Relaxed structures: InAl3N4

One point defect at a time was put into InAl3N4: N vacancy (next to 4 Al and 2 In); Al-on-In antisite. The perfect cell has 32 atoms. Its lattice was held, and the atoms relaxed.

InAl3N4 (Cmmm), relaxed in r2SCAN (VASP):
{"group": "Cmmm", "cell": {"a": 5.985, "b": 8.446, "c": 2.978}, "sites": [["Al", "2b", 0, 0.5, 0], ["Al", "4f", 0.25, 0.25, 0.5], ["In", "2a", 0, 0, 0], ["N", "4h", 0.2276, 0.5, 0.5], ["N", "4i", 0, 0.2607, 0]]}

InAl3N4 (Cmmm), relaxed in PBEsol (VASP):
{"group": "Cmmm", "cell": {"a": 5.99, "b": 8.453, "c": 2.981}, "sites": [["Al", "2b", 0, 0.5, 0], ["Al", "4f", 0.25, 0.25, 0.5], ["In", "2a", 0, 0, 0], ["N", "4h", 0.2276, 0.5, 0.5], ["N", "4i", 0, 0.2606, 0]]}

InAl3N4 (Cmmm), relaxed in vdW-DF3-opt2 (Quantum ESPRESSO):
{"group": "Cmmm", "cell": {"a": 6.014, "b": 8.488, "c": 2.993}, "sites": [["Al", "2b", 0, 0.5, 0], ["Al", "4f", 0.25, 0.25, 0.5], ["In", "2a", 0, 0, 0], ["N", "4h", 0.2278, 0.5, 0.5], ["N", "4i", 0, 0.2605, 0]]}

A neutral N vacancy (next to 4 Al and 2 In) in InAl3N4 (Cmmm), 32-atom cell, relaxed in r2SCAN (VASP):
{"group": "Imm2", "cell": {"a": 8.446, "b": 11.911, "c": 5.985}, "sites": [["Al", "4c", 0.2344, 0, 0.7418], ["Al", "4c", 0.2486, 0.5, 0.7409], ["Al", "4d", 0, 0.1261, 0.4973], ["Al", "4d", 0, 0.3697, 0.5132], ["Al", "8e", 0.247, 0.2499, 0.7556], ["In", "4d", 0, 0.1288, 0.0046], ["In", "4d", 0, 0.3883, 0.0266], ["N", "2a", 0, 0, 0.2674], ["N", "2a", 0, 0, 0.7268], ["N", "2b", 0, 0.5, 0.7015], ["N", "4d", 0, 0.2519, 0.7355], ["N", "4d", 0, 0.2544, 0.2741], ["N", "8e", 0.2352, 0.1267, 0.4918], ["N", "8e", 0.2398, 0.3757, 0.4934]]}

A neutral N vacancy (next to 4 Al and 2 In) in InAl3N4 (Cmmm), 32-atom cell, relaxed in PBEsol (VASP):
{"group": "Imm2", "cell": {"a": 8.453, "b": 11.925, "c": 5.99}, "sites": [["Al", "4c", 0.2346, 0, 0.7432], ["Al", "4c", 0.2484, 0.5, 0.7419], ["Al", "4d", 0, 0.1259, 0.4978], ["Al", "4d", 0, 0.3697, 0.5125], ["Al", "8e", 0.247, 0.2498, 0.7549], ["In", "4d", 0, 0.1287, 0.0048], ["In", "4d", 0, 0.3879, 0.0255], ["N", "2a", 0, 0, 0.2677], ["N", "2a", 0, 0, 0.7274], ["N", "2b", 0, 0.5, 0.7013], ["N", "4d", 0, 0.2517, 0.7357], ["N", "4d", 0, 0.2537, 0.2743], ["N", "8e", 0.2356, 0.1264, 0.4924], ["N", "8e", 0.2394, 0.376, 0.4926]]}

A neutral N vacancy (next to 4 Al and 2 In) in InAl3N4 (Cmmm), 32-atom cell, relaxed in vdW-DF3-opt2 (Quantum ESPRESSO):
{"group": "Imm2", "cell": {"a": 8.488, "b": 11.971, "c": 6.014}, "sites": [["Al", "4c", 0.234, 0, 0.7433], ["Al", "4c", 0.2481, 0.5, 0.7414], ["Al", "4d", 0, 0.1257, 0.4977], ["Al", "4d", 0, 0.3693, 0.5131], ["Al", "8e", 0.2468, 0.2498, 0.7556], ["In", "4d", 0, 0.1288, 0.005], ["In", "4d", 0, 0.3881, 0.0267], ["N", "2a", 0, 0, 0.2671], ["N", "2a", 0, 0, 0.7273], ["N", "2b", 0, 0.5, 0.7], ["N", "4d", 0, 0.2516, 0.7357], ["N", "4d", 0, 0.2534, 0.2742], ["N", "8e", 0.2357, 0.1263, 0.4922], ["N", "8e", 0.2394, 0.3761, 0.4919]]}

A neutral Al-on-In antisite in InAl3N4 (Cmmm), 32-atom cell, relaxed in r2SCAN (VASP):
{"group": "Immm", "cell": {"a": 5.985, "b": 8.446, "c": 11.911}, "sites": [["Al", "2a", 0, 0, 0], ["Al", "2b", 0, 0.5, 0.5], ["Al", "2d", 0, 0.5, 0], ["Al", "4j", 0, 0.5, 0.2495], ["Al", "16o", 0.2478, 0.2447, 0.1232], ["In", "2c", 0, 0, 0.5], ["In", "4i", 0, 0, 0.2508], ["N", "4g", 0, 0.2433, 0], ["N", "4h", 0, 0.2618, 0.5], ["N", "8l", 0, 0.2626, 0.2519], ["N", "8m", 0.2252, 0.5, 0.1239], ["N", "8m", 0.2421, 0.5, 0.3812]]}

A neutral Al-on-In antisite in InAl3N4 (Cmmm), 32-atom cell, relaxed in PBEsol (VASP):
{"group": "Immm", "cell": {"a": 5.99, "b": 8.453, "c": 11.925}, "sites": [["Al", "2a", 0, 0, 0], ["Al", "2b", 0, 0.5, 0.5], ["Al", "2d", 0, 0.5, 0], ["Al", "4j", 0, 0.5, 0.2505], ["Al", "16o", 0.2477, 0.2454, 0.1233], ["In", "2c", 0, 0, 0.5], ["In", "4i", 0, 0, 0.2506], ["N", "4g", 0, 0.2439, 0], ["N", "4h", 0, 0.2616, 0.5], ["N", "8l", 0, 0.2625, 0.252], ["N", "8m", 0.2253, 0.5, 0.1241], ["N", "8m", 0.242, 0.5, 0.3812]]}

A neutral Al-on-In antisite in InAl3N4 (Cmmm), 32-atom cell, relaxed in vdW-DF3-opt2 (Quantum ESPRESSO):
{"group": "Immm", "cell": {"a": 6.014, "b": 8.488, "c": 11.971}, "sites": [["Al", "2a", 0, 0, 0], ["Al", "2b", 0, 0.5, 0.5], ["Al", "2d", 0, 0.5, 0], ["Al", "4j", 0, 0.5, 0.2502], ["Al", "16o", 0.2477, 0.2453, 0.1233], ["In", "2c", 0, 0, 0.5], ["In", "4i", 0, 0, 0.2507], ["N", "4g", 0, 0.2438, 0], ["N", "4h", 0, 0.2615, 0.5], ["N", "8l", 0, 0.2624, 0.252], ["N", "8m", 0.2255, 0.5, 0.124], ["N", "8m", 0.2421, 0.5, 0.3811]]}
